Relaxed structures: InGa4AsSb4

One point defect at a time was put into InGa4AsSb4: Ga vacancy (site 1 of 4); Ga vacancy (site 2 of 4); As-on-Sb antisite (site 3 of 4). The perfect cell has 30 atoms. Its lattice was held, and the atoms relaxed.

A neutral Ga vacancy (site 1 of 4) in InGa4AsSb4 (Cm), 30-atom cell, relaxed in r2SCAN:
29
Lattice="7.1649 -6.5001 -0.0083 -7.1649 -6.5001 0.0083 5.2216 0 -9.2454" pbc="T T T"
Ga 5.213 -12.941 -9.196
Ga 5.213 -4.393 -9.196
Sb 5.627 -10.624 -7.94
Sb 5.627 -6.71 -7.94
Sb 5.807 -2.167 -7.827
In 1.467 -8.667 -7.55
In 8.389 -6.481 -7.453
In 1.224 -4.353 -7.445
Sb 2.025 -10.807 -5.793
Sb 2.025 -6.527 -5.793
Sb 2.025 -2.167 -5.84
Ga 4.671 -10.845 -5.443
Ga 4.671 -6.488 -5.443
Ga 4.672 -2.167 -5.39
As 5.209 -8.667 -4.185
As -1.906 -6.499 -4.173
As 5.259 -4.335 -4.181
Ga 0.516 -10.78 -3.592
Ga 0.516 -6.554 -3.592
Ga 0.496 -2.167 -3.641
Sb -5.858 -6.509 -2.279
Sb 1.307 -4.325 -2.288
Sb 1.125 -8.667 -2.096
Ga 3.85 -8.667 -2.061
Ga -3.163 -6.554 -2.016
Ga 4.002 -4.28 -2.024
Sb -2.157 -8.667 -0.667
Sb 4.588 -6.507 -0.665
Sb -2.577 -4.327 -0.657

A neutral Ga vacancy (site 1 of 4) in InGa4AsSb4 (Cm), 30-atom cell, relaxed in PBEsol:
29
Lattice="7.1392 -6.4793 -0.0097 -7.1392 -6.4793 0.0097 5.2047 0 -9.2082" pbc="T T T"
Ga 5.193 -12.883 -9.159
Ga 5.193 -4.395 -9.159
Sb 5.594 -10.516 -7.959
Sb 5.594 -6.762 -7.959
Sb 5.781 -2.16 -7.803
In 1.454 -8.639 -7.542
In 8.339 -6.454 -7.424
In 1.2 -4.344 -7.415
Sb 2.012 -10.77 -5.77
Sb 2.012 -6.508 -5.77
Sb 2.029 -2.16 -5.823
Ga 4.656 -10.813 -5.445
Ga 4.656 -6.465 -5.445
Ga 4.662 -2.16 -5.352
As 5.185 -8.639 -4.185
As -1.889 -6.473 -4.15
As 5.251 -4.325 -4.16
Ga 0.528 -10.721 -3.553
Ga 0.528 -6.557 -3.553
Ga 0.482 -2.16 -3.63
Sb -5.833 -6.488 -2.276
Sb 1.306 -4.311 -2.286
Ga 3.823 -8.639 -2.067
Sb 1.122 -8.639 -1.996
Ga -3.152 -6.562 -1.989
Ga 3.987 -4.237 -1.999
Sb 4.571 -6.487 -0.665
Sb -2.568 -4.312 -0.655
Sb -2.079 -8.639 -0.633

A neutral Ga vacancy (site 2 of 4) in InGa4AsSb4 (Cm), 30-atom cell, spin-polarized, relaxed in r2SCAN:
29
Lattice="7.1649 -6.5001 -0.0083 -7.1649 -6.5001 0.0083 5.2216 0 -9.2454" pbc="T T T"
Ga 5.199 -4.333 -9.243
Sb 5.663 -10.834 -7.811
Sb 5.755 -6.514 -7.84
Sb 5.755 -2.153 -7.84
In 1.303 -4.333 -7.47
In 1.366 -8.821 -7.319
In 8.531 -6.346 -7.327
Sb 2.03 -6.51 -5.834
Sb 2.03 -2.157 -5.834
Ga 4.649 -6.414 -5.353
Ga 4.649 -2.253 -5.353
Sb 1.855 -10.834 -5.258
Ga 4.541 -10.834 -5.324
As 5.263 -8.631 -4.197
As -1.902 -6.536 -4.189
As 5.454 -4.333 -4.178
Ga 0.528 -6.552 -3.638
Ga 0.528 -2.115 -3.638
Sb 1.309 -12.834 -2.492
Sb 1.309 -8.833 -2.492
Sb 1.305 -4.333 -2.328
Ga 4.005 -4.333 -2.183
Ga 3.94 -8.626 -2.075
Ga -3.225 -6.541 -2.067
Sb 4.583 -6.451 -0.651
Sb -2.575 -4.333 -0.714
Sb -2.582 -8.716 -0.643
Ga 0.015 -8.699 -0.1
Ga 7.179 -6.468 -0.108

A neutral Ga vacancy (site 2 of 4) in InGa4AsSb4 (Cm), 30-atom cell, spin-polarized, relaxed in PBEsol:
29
Lattice="7.1392 -6.4793 -0.0097 -7.1392 -6.4793 0.0097 5.2047 0 -9.2082" pbc="T T T"
Ga 5.192 -4.32 -9.206
Sb 5.632 -10.799 -7.779
Sb 5.744 -6.501 -7.81
Sb 5.744 -2.138 -7.81
In 1.292 -4.32 -7.439
In 1.374 -8.808 -7.284
In 8.513 -6.31 -7.294
Sb 2.035 -6.49 -5.802
Sb 2.035 -2.149 -5.802
Ga 4.494 -10.799 -5.298
Ga 4.652 -6.386 -5.32
Ga 4.652 -2.253 -5.32
Sb 1.797 -10.799 -5.188
As 5.241 -8.607 -4.183
As -1.898 -6.511 -4.174
As 5.515 -4.32 -4.157
Ga 0.526 -6.546 -3.608
Ga 0.526 -2.093 -3.608
Sb 1.279 -12.732 -2.514
Sb 1.279 -8.865 -2.514
Sb 1.316 -4.32 -2.332
Ga 4.011 -4.32 -2.187
Ga 3.898 -8.598 -2.071
Ga -3.241 -6.52 -2.062
Sb 4.563 -6.434 -0.653
Sb -2.563 -4.32 -0.715
Sb -2.577 -8.684 -0.643
Ga 0.017 -8.67 -0.111
Ga 7.156 -6.448 -0.121

A neutral As-on-Sb antisite (site 3 of 4) in InGa4AsSb4 (Cm), 30-atom cell, relaxed in r2SCAN:
30
Lattice="7.1649 -6.5001 -0.0083 -7.1649 -6.5001 0.0083 5.2216 0 -9.2454" pbc="T T T"
Ga 5.212 -8.666 -9.24
Ga 12.377 -6.501 -9.248
Sb 5.783 -10.834 -7.823
Sb 5.706 -6.485 -7.812
Sb 5.706 -2.181 -7.812
In 1.428 -4.333 -7.552
In 1.334 -8.691 -7.432
In 8.499 -6.476 -7.44
Sb 2.01 -6.489 -5.858
Sb 2.01 -2.178 -5.858
Sb 2.042 -10.834 -5.805
Ga 4.675 -10.834 -5.385
Ga 4.617 -6.519 -5.372
Ga 4.617 -2.148 -5.372
As 5.257 -8.683 -4.152
As 5.229 -4.333 -4.189
As -1.908 -6.484 -4.144
Ga 0.501 -10.834 -3.629
Ga 0.534 -6.495 -3.645
Ga 0.534 -2.172 -3.645
Sb 1.317 -8.678 -2.3
Sb -5.848 -6.489 -2.292
Sb 1.264 -4.333 -2.285
Ga 3.952 -4.333 -2.056
Ga 4.003 -8.771 -1.996
Ga -3.162 -6.396 -1.988
Sb -2.564 -8.643 -0.666
Sb 4.601 -6.524 -0.674
As -2.556 -4.333 -0.682
Ga -0.151 -4.333 -0.017

A neutral As-on-Sb antisite (site 3 of 4) in InGa4AsSb4 (Cm), 30-atom cell, relaxed in PBEsol:
30
Lattice="7.1392 -6.4793 -0.0097 -7.1392 -6.4793 0.0097 5.2047 0 -9.2082" pbc="T T T"
Ga 5.199 -8.639 -9.204
Ga 12.338 -6.479 -9.214
Sb 5.767 -10.799 -7.787
Sb 5.687 -6.464 -7.777
Sb 5.687 -2.175 -7.777
In 1.425 -4.32 -7.528
In 1.329 -8.664 -7.409
In 8.468 -6.454 -7.419
Sb 2.037 -10.799 -5.776
Sb 2.005 -6.468 -5.832
Sb 2.005 -2.171 -5.832
Ga 4.664 -10.799 -5.359
Ga 4.606 -6.5 -5.344
Ga 4.606 -2.139 -5.344
As 5.206 -4.32 -4.175
As 5.236 -8.654 -4.135
As -1.903 -6.464 -4.126
Ga 0.491 -10.799 -3.617
Ga 0.527 -6.475 -3.633
Ga 0.527 -2.164 -3.633
Sb 1.315 -8.65 -2.292
Sb -5.824 -6.468 -2.283
Sb 1.262 -4.32 -2.275
Ga 3.985 -8.744 -1.989
Ga -3.154 -6.374 -1.979
Ga 3.934 -4.32 -2.05
Sb -2.553 -8.615 -0.664
Sb 4.586 -6.503 -0.674
As -2.546 -4.32 -0.676
Ga -0.148 -4.32 -0.017
